Relaxed structures: ThSi

The crystal structure of ThSi was changed from Pnma to NiAs type, CsCl type or wurtzite. The composition was held, and the atoms and the lattice relaxed within each structure's symmetry.

ThSi (Pnma), relaxed in r2SCAN+SOC:
{"group": "Pnma", "cell": {"a": 7.93, "b": 4.147, "c": 5.917}, "sites": [["Si", "4c", 0.0383, 0.25, 0.6266], ["Th", "4c", 0.1794, 0.25, 0.124]]}

ThSi (P63/mmc), started as NiAs type, relaxed in r2SCAN:
{"group": "P6_3/mmc", "cell": {"a": 4.222, "c": 7.387}, "sites": [["Si", "2c", "1/3", "2/3", 0.25], ["Th", "2a", 0, 0, 0]]}

ThSi (P63/mmc), started as NiAs type, relaxed in PBEsol:
{"group": "P6_3/mmc", "cell": {"a": 4.146, "c": 7.305}, "sites": [["Si", "2c", "1/3", "2/3", 0.25], ["Th", "2a", 0, 0, 0]]}

ThSi (P63/mmc), started as NiAs type, relaxed in r2SCAN+SOC:
{"group": "P6_3/mmc", "cell": {"a": 4.212, "c": 7.387}, "sites": [["Si", "2c", "1/3", "2/3", 0.25], ["Th", "2a", 0, 0, 0]]}

ThSi (Pm-3m), unstable to distortion according to a learned potential, relaxed in r2SCAN:
{"group": "Pm-3m", "cell": {"a": 3.638}, "sites": [["Si", "1b", 0.5, 0.5, 0.5], ["Th", "1a", 0, 0, 0]]}

ThSi (Pm-3m), unstable to distortion according to a learned potential, relaxed in PBEsol:
{"group": "Pm-3m", "cell": {"a": 3.587}, "sites": [["Si", "1b", 0.5, 0.5, 0.5], ["Th", "1a", 0, 0, 0]]}

ThSi (Pm-3m), unstable to distortion according to a learned potential, relaxed in r2SCAN+SOC:
{"group": "Pm-3m", "cell": {"a": 3.636}, "sites": [["Si", "1b", 0.5, 0.5, 0.5], ["Th", "1a", 0, 0, 0]]}

ThSi (P63/mmc), started as wurtzite, relaxed in r2SCAN:
{"group": "P6_3/mmc", "cell": {"a": 5.091, "c": 6.034}, "sites": [["Si", "2c", "1/3", "2/3", 0.25], ["Th", "2d", "1/3", "2/3", 0.75]]}

ThSi (P63/mmc), started as wurtzite, relaxed in r2SCAN+SOC:
{"group": "P6_3/mmc", "cell": {"a": 5.083, "c": 6.022}, "sites": [["Si", "2c", "1/3", "2/3", 0.25], ["Th", "2d", "1/3", "2/3", 0.75]]}
